Computed properties of WMoS3O (P1)

WMoS3O was derived from WMoO4 (P-1; itself made from WO2 by substitution) by replacing 75% of the O by S in an ordered pattern, then rearranging the S and O atoms into a pattern of space group P1.

Method
VASP relaxed the cell in r2SCAN, with PBE PAW potentials (O, S, Mo_sv, W_sv), a 520 eV cutoff, Gaussian smearing of 0.1 eV. A copy was also relaxed with PBEsol (VASP) and the machine-learned potential CHGNet 0.3.0.

Computing times, on virtual CPUs of a shared server
Method | k-points | One run
r2SCAN (VASP) | 6×6×6 | not given
r2SCAN (GPAW) | 6×6×6 | 21 min on 8 CPUs
PBEsol (VASP) | 6×6×6 | not given
TPSS (VASP) | 6×6×6 | not given
CHGNet 0.3.0 | n/a | under 1 s on 1 CPU
One run is the wall time to compute the 12-atom cell from scratch, at fixed geometry with those k-points, plus any analysis of its bands, orbitals and charges, which differs between methods.

The formation energy's elemental references include the S8 molecule. The density of states is a broadened average over interpolated bands, and can be 20% or more from the value at the Fermi level itself.

Structure
The crystal is triclinic (P1). Its primitive cell in POSCAR format:
WMoS3O
1.0
6.3653 -0.0143 -0.0071
3.2323 -5.2613 0.0032
3.1902 0.03 -5.7472
S O Mo W
6 2 2 2
Direct
0.7269 0.7002 0.3347
0.1994 0.7652 0.352
0.187 0.774 0.8506
0.7889 0.2698 0.6507
0.3033 0.266 0.1444
0.8037 0.2075 0.1677
0.7139 0.7437 0.8201
0.2702 0.2537 0.6926
0.2858 0.02 0.504
0.6998 0.9928 0.5238
0.537 0.5228 0.9943
0.9841 0.4842 0.965

Stability
At 0 K, CHGNet 0.3.0 finds no imaginary vibration at the zone centre.

Properties
Property | r2SCAN | PBEsol | CHGNet 0.3.0
Formation energy (eV/atom) | −0.893 | −0.870 | n/a
Volume per atom (Å³) | 16.01 | 15.44 | 17.29
Bulk modulus (GPa) | n/a | n/a | 89
Density of states within 0.4 eV of E_F (states/eV per atom) | 0.30 | 0.33 | n/a

It has no band gap in r2SCAN, and the states at the Fermi level are mainly Mo d and W d.